Relaxed structures: Ta3Nb2C5

In Ta3Nb2C5, every Ta atom was replaced by V, Zr or Hf. Each began in the structure of Ta3Nb2C5, and the atoms and the lattice relaxed within its symmetry.

V3Nb2C5 (I4/mmm), relaxed in r2SCAN (VASP):
{"group": "I4/mmm", "cell": {"a": 3.064, "c": 21.533}, "sites": [["C", "2a", 0, 0, 0], ["C", "4e", 0, 0, 0.2037], ["C", "4e", 0, 0, 0.3991], ["Nb", "4e", 0, 0, 0.1014], ["V", "2b", 0, 0, 0.5], ["V", "4e", 0, 0, 0.2967]]}

Zr3Nb2C5 (I4/mmm), relaxed in r2SCAN (VASP):
{"group": "I4/mmm", "cell": {"a": 3.275, "c": 23.041}, "sites": [["C", "2a", 0, 0, 0], ["C", "4e", 0, 0, 0.1974], ["C", "4e", 0, 0, 0.4004], ["Nb", "4e", 0, 0, 0.0997], ["Zr", "2b", 0, 0, 0.5], ["Zr", "4e", 0, 0, 0.3008]]}

Hf3Nb2C5 (I4/mmm), relaxed in r2SCAN (VASP):
{"group": "I4/mmm", "cell": {"a": 3.242, "c": 22.82}, "sites": [["C", "2a", 0, 0, 0], ["C", "4e", 0, 0, 0.1987], ["C", "4e", 0, 0, 0.4002], ["Hf", "2b", 0, 0, 0.5], ["Hf", "4e", 0, 0, 0.3004], ["Nb", "4e", 0, 0, 0.0996]]}

Zr3Nb2C5 (I4/mmm), held on the lattice of Ta3Nb2C5, relaxed in PBE (VASP):
{"group": "I4/mmm", "cell": {"a": 3.17, "c": 22.387}, "sites": [["C", "2a", 0, 0, 0], ["C", "4e", 0, 0, 0.1974], ["C", "4e", 0, 0, 0.4004], ["Nb", "4e", 0, 0, 0.0997], ["Zr", "2b", 0, 0, 0.5], ["Zr", "4e", 0, 0, 0.3006]]}

Zr3Nb2C5 (I4/mmm), held on the lattice of Ta3Nb2C5, relaxed in r2SCAN (VASP):
{"group": "I4/mmm", "cell": {"a": 3.172, "c": 22.402}, "sites": [["C", "2a", 0, 0, 0], ["C", "4e", 0, 0, 0.1978], ["C", "4e", 0, 0, 0.4003], ["Nb", "4e", 0, 0, 0.0997], ["Zr", "2b", 0, 0, 0.5], ["Zr", "4e", 0, 0, 0.3005]]}
